Relaxed structures: Ca2WMoO8

Biaxial strain was applied to Ca2WMoO8 in the (010) plane. Positive strain is tensile. Indices refer to the conventional cell of the ordered crystal (C2). The atoms and the rest of the lattice relaxed, so that the only stress is the imposed one.

Ca2WMoO8 (C2), -1% biaxial strain in the (010) plane, relaxed in PBE (VASP):
{"group": "C2", "cell": {"a": 11.329, "b": 6.661, "c": 4.921, "beta": 113.45}, "sites": [["Ca", "4c", 0.2309, 0.3466, 0.6608], ["Mo", "2a", 0, 0.1474, 0], ["O", "4c", 0.0993, 0.8946, 0.8945], ["O", "4c", 0.1072, 0.0675, 0.3988], ["O", "4c", 0.1124, 0.3122, 0.9542], ["O", "4c", 0.1174, 0.6472, 0.4623], ["W", "2b", 0, 0.8166, 0.5]]}

Ca2WMoO8 (C2), -0.5% biaxial strain in the (010) plane, relaxed in PBE (VASP):
{"group": "C2", "cell": {"a": 11.386, "b": 6.612, "c": 4.946, "beta": 113.45}, "sites": [["Ca", "4c", 0.2321, 0.3451, 0.6647], ["Mo", "2a", 0, 0.1488, 0], ["O", "4c", 0.0987, 0.8944, 0.8931], ["O", "4c", 0.107, 0.0681, 0.3973], ["O", "4c", 0.112, 0.314, 0.9538], ["O", "4c", 0.1172, 0.6458, 0.4633], ["W", "2b", 0, 0.8162, 0.5]]}

Ca2WMoO8 (C2), +0.5% biaxial strain in the (010) plane, relaxed in PBE (VASP):
{"group": "C2", "cell": {"a": 11.501, "b": 6.513, "c": 4.996, "beta": 113.45}, "sites": [["Ca", "4c", 0.2343, 0.342, 0.6722], ["Mo", "2a", 0, 0.1518, 0], ["O", "4c", 0.0977, 0.894, 0.8901], ["O", "4c", 0.1065, 0.0694, 0.3941], ["O", "4c", 0.1112, 0.318, 0.9533], ["O", "4c", 0.1168, 0.643, 0.4651], ["W", "2b", 0, 0.8153, 0.5]]}

Ca2WMoO8 (C2), +1% biaxial strain in the (010) plane, relaxed in PBE (VASP):
{"group": "C2", "cell": {"a": 11.558, "b": 6.463, "c": 5.021, "beta": 113.45}, "sites": [["Ca", "4c", 0.2354, 0.3404, 0.6758], ["Mo", "2a", 0, 0.1533, 0], ["O", "4c", 0.0973, 0.8939, 0.8885], ["O", "4c", 0.1063, 0.07, 0.3924], ["O", "4c", 0.1108, 0.3201, 0.953], ["O", "4c", 0.1165, 0.6416, 0.466], ["W", "2b", 0, 0.8148, 0.5]]}

Ca2WMoO8 (C2), +1% biaxial strain in the (010) plane, other dimensions held, relaxed in PBE (VASP):
{"group": "C2", "cell": {"a": 11.558, "b": 6.562, "c": 5.021, "beta": 113.45}, "sites": [["Ca", "4c", 0.2343, 0.3431, 0.6725], ["Mo", "2a", 0, 0.1503, 0], ["O", "4c", 0.0972, 0.8942, 0.8888], ["O", "4c", 0.1068, 0.0691, 0.3925], ["O", "4c", 0.1101, 0.3151, 0.9502], ["O", "4c", 0.1165, 0.6452, 0.4666], ["W", "2b", 0, 0.8163, 0.5]]}
